Orthorhombic HfZr2Ru4Ge4 from first principles

HfZr2Ru4Ge4 was built from HfZr2Ni4Ge4 (Immm) by replacing Ni by Ru.

We optimised the atoms and lattice with plane-wave r2SCAN, keeping the symmetry. For comparison we relaxed it with the hybrid HSE06, PBEsol and the machine-learned potential PET-OMat-S.

Computing times, on virtual CPUs of a shared AMD EPYC server
Method | k-points | One run
r2SCAN | 8×8×8 | 2.5 min on 1 CPU
PBEsol | 8×8×8 | 86 s on 1 CPU
r2SCAN+rVV10 | 8×8×8 | 53 s on 2 CPUs
HSE06 | 8×8×8 | 76 s on 16 CPUs
HISS | 8×8×8 | 78 s on 16 CPUs
PET-OMat-S | n/a | under 1 s on 1 CPU
One run is the wall time to compute the 11-atom cell from scratch, at fixed geometry with those k-points, plus any analysis of its bands, orbitals and charges, which differs between methods.

HSE06 tends to make a metal's bands too wide and its moments too large, so a GGA is often nearer to measurement. The density of states is a broadened average over interpolated bands, and can be 20% or more from the value at the Fermi level itself.

The crystal is orthorhombic, Immm (No. 71), with a = 3.920 Å, b = 6.959 Å, c = 13.261 Å. Its sites are Ru 8l (0, 0.301, 0.3263); Ge 4h (0, 0.196, 1/2), 4i (0, 0, 0.2180); Zr 4j (0, 1/2, 0.1257); Hf 2a (0, 0, 0).

At 0 K, PBEsol finds no imaginary vibration at the zone centre, though PET-OMat-S finds a vibration that is very soft or unstable.

Property | r2SCAN | HSE06 | PBEsol | PET-OMat-S
Formation energy (eV/atom) | −0.612 | −0.708 | −0.603 | −0.554
Volume per atom (Å³) | 16.44 | 16.28 | 16.17 | 16.74
Bulk modulus (GPa) | 191 | n/a | 195 | 174
Density of states within 0.4 eV of E_F (states/eV per atom) | 0.61 | 0.44 | 0.66 | n/a
Shear modulus (GPa) | 76 | n/a | 74 | 57
Debye temperature from elasticity (K) | 366 | n/a | 361 | 320
Highest phonon at Γ (cm⁻¹) | n/a | n/a | 308 | 296

It has no band gap in r2SCAN, and the states at the Fermi level are mainly Ru d. It has none in HSE06 or HISS either.